Relaxed structures: SrHfO3

In SrHfO3, one Hf atom in 6 was replaced by Ti, Y or W. All runs used one cell of 30 atoms, in which the atoms and the lattice relaxed.

Ti substituting for Hf in SrHfO3 (I4/mcm), 1 in 6, relaxed in r2SCAN:
{"group": "I4/m", "cell": {"a": 5.705, "c": 24.661}, "sites": [["Hf", "2b", 0, 0, 0.5], ["Hf", "4e", 0, 0, 0.1648], ["Hf", "4e", 0, 0, 0.3334], ["O", "4e", 0, 0, 0.08], ["O", "4e", 0, 0, 0.2493], ["O", "4e", 0, 0, 0.4171], ["O", "8h", 0.2104, 0.7237, 0], ["O", "16i", 0.1929, 0.3068, 0.1656], ["Sr", "4d", 0, 0.5, 0.25], ["Sr", "8g", 0, 0.5, 0.0805], ["Ti", "2a", 0, 0, 0]]}

Ti substituting for Hf in SrHfO3 (I4/mcm), 1 in 6, relaxed in PBEsol:
{"group": "I4/m", "cell": {"a": 5.676, "c": 24.594}, "sites": [["Hf", "2b", 0, 0, 0.5], ["Hf", "4e", 0, 0, 0.1647], ["Hf", "4e", 0, 0, 0.3333], ["O", "4e", 0, 0, 0.08], ["O", "4e", 0, 0, 0.2493], ["O", "4e", 0, 0, 0.4171], ["O", "8h", 0.2056, 0.7191, 0], ["O", "16i", 0.1897, 0.3101, 0.1656], ["Sr", "4d", 0, 0.5, 0.25], ["Sr", "8g", 0, 0.5, 0.0806], ["Ti", "2a", 0, 0, 0]]}

Ti substituting for Hf in SrHfO3 (I4/mcm), 1 in 6, relaxed in r2SCAN+D3(BJ)-ATM:
{"group": "I4/m", "cell": {"a": 5.692, "c": 24.624}, "sites": [["Hf", "2b", 0, 0, 0.5], ["Hf", "4e", 0, 0, 0.1647], ["Hf", "4e", 0, 0, 0.3334], ["O", "4e", 0, 0, 0.08], ["O", "4e", 0, 0, 0.2493], ["O", "4e", 0, 0, 0.4171], ["O", "8h", 0.2097, 0.723, 0], ["O", "16i", 0.1922, 0.3075, 0.1655], ["Sr", "4d", 0, 0.5, 0.25], ["Sr", "8g", 0, 0.5, 0.0805], ["Ti", "2a", 0, 0, 0]]}

Y substituting for Hf in SrHfO3 (I4/mcm), 1 in 6, spin-polarized, relaxed in r2SCAN (doubtful: the cell's symmetry or starting geometry may have kept it from a lower structure):
{"group": "I4/m", "cell": {"a": 5.765, "c": 25.222}, "sites": [["Hf", "2b", 0, 0, 0.5], ["Hf", "4e", 0, 0, 0.1681], ["Hf", "4e", 0, 0, 0.3326], ["O", "4e", 0, 0, 0.0872], ["O", "4e", 0, 0, 0.2506], ["O", "4e", 0, 0, 0.416], ["O", "8h", 0.1539, 0.3226, 0.5], ["O", "16i", 0.1975, 0.6983, 0.3319], ["Sr", "4d", 0, 0.5, 0.25], ["Sr", "8g", 0, 0.5, 0.0877], ["Y", "2a", 0, 0, 0]]}

Y substituting for Hf in SrHfO3 (I4/mcm), 1 in 6, spin-polarized, relaxed in PBEsol (doubtful: the cell's symmetry or starting geometry may have kept it from a lower structure):
{"group": "I4/m", "cell": {"a": 5.733, "c": 25.141}, "sites": [["Hf", "2b", 0, 0, 0.5], ["Hf", "4e", 0, 0, 0.168], ["Hf", "4e", 0, 0, 0.3327], ["O", "4e", 0, 0, 0.087], ["O", "4e", 0, 0, 0.2506], ["O", "4e", 0, 0, 0.4161], ["O", "8h", 0.1529, 0.3247, 0.5], ["O", "16i", 0.1939, 0.6947, 0.3319], ["Sr", "4d", 0, 0.5, 0.25], ["Sr", "8g", 0, 0.5, 0.0875], ["Y", "2a", 0, 0, 0]]}

Y substituting for Hf in SrHfO3 (I4/mcm), 1 in 6, spin-polarized, relaxed in r2SCAN+D3(BJ)-ATM (doubtful: the cell's symmetry or starting geometry may have kept it from a lower structure):
{"group": "I4/m", "cell": {"a": 5.751, "c": 25.186}, "sites": [["Hf", "2b", 0, 0, 0.5], ["Hf", "4e", 0, 0, 0.1681], ["Hf", "4e", 0, 0, 0.3326], ["O", "4e", 0, 0, 0.0871], ["O", "4e", 0, 0, 0.2506], ["O", "4e", 0, 0, 0.416], ["O", "8h", 0.1534, 0.3233, 0.5], ["O", "16i", 0.1968, 0.6976, 0.3319], ["Sr", "4d", 0, 0.5, 0.25], ["Sr", "8g", 0, 0.5, 0.0877], ["Y", "2a", 0, 0, 0]]}

W substituting for Hf in SrHfO3 (I4/mcm), 1 in 6, spin-polarized, relaxed in r2SCAN:
{"group": "I4/m", "cell": {"a": 5.717, "c": 24.831}, "sites": [["Hf", "2b", 0, 0, 0.5], ["Hf", "4e", 0, 0, 0.1657], ["Hf", "4e", 0, 0, 0.3332], ["O", "4e", 0, 0, 0.0825], ["O", "4e", 0, 0, 0.2496], ["O", "4e", 0, 0, 0.4167], ["O", "8h", 0.2074, 0.7158, 0], ["O", "16i", 0.1934, 0.6936, 0.3338], ["Sr", "4d", 0, 0.5, 0.25], ["Sr", "8g", 0, 0.5, 0.0828], ["W", "2a", 0, 0, 0]]}

W substituting for Hf in SrHfO3 (I4/mcm), 1 in 6, spin-polarized, relaxed in PBEsol:
{"group": "I4/m", "cell": {"a": 5.69, "c": 24.727}, "sites": [["Hf", "2b", 0, 0, 0.5], ["Hf", "4e", 0, 0, 0.1656], ["Hf", "4e", 0, 0, 0.3332], ["O", "4e", 0, 0, 0.082], ["O", "4e", 0, 0, 0.2495], ["O", "4e", 0, 0, 0.4166], ["O", "8h", 0.2074, 0.7172, 0], ["O", "16i", 0.1903, 0.6905, 0.334], ["Sr", "4d", 0, 0.5, 0.25], ["Sr", "8g", 0, 0.5, 0.0828], ["W", "2a", 0, 0, 0]]}

W substituting for Hf in SrHfO3 (I4/mcm), 1 in 6, spin-polarized, relaxed in r2SCAN+D3(BJ)-ATM:
{"group": "I4/m", "cell": {"a": 5.704, "c": 24.793}, "sites": [["Hf", "2b", 0, 0, 0.5], ["Hf", "4e", 0, 0, 0.1657], ["Hf", "4e", 0, 0, 0.3332], ["O", "4e", 0, 0, 0.0825], ["O", "4e", 0, 0, 0.2496], ["O", "4e", 0, 0, 0.4167], ["O", "8h", 0.2069, 0.7151, 0], ["O", "16i", 0.1927, 0.693, 0.3338], ["Sr", "4d", 0, 0.5, 0.25], ["Sr", "8g", 0, 0.5, 0.0828], ["W", "2a", 0, 0, 0]]}
